Relaxed structures: Zr3Cu4Ge2

In Zr3Cu4Ge2, every Ge atom was replaced by Si, Ga or Pb. Each began in the structure of Zr3Cu4Ge2, and the atoms and the lattice relaxed within its symmetry.

Zr3Cu4Si2 (P-62m), held on the lattice of Zr3Cu4Ge2, relaxed in PBEsol (VASP):
{"group": "P-62m", "cell": {"a": 6.364, "c": 3.977}, "sites": [["Cu", "1b", 0, 0, 0.5], ["Cu", "3f", 0, 0.2463, 0], ["Si", "2c", "1/3", "2/3", 0], ["Zr", "3g", 0, 0.5893, 0.5]]}
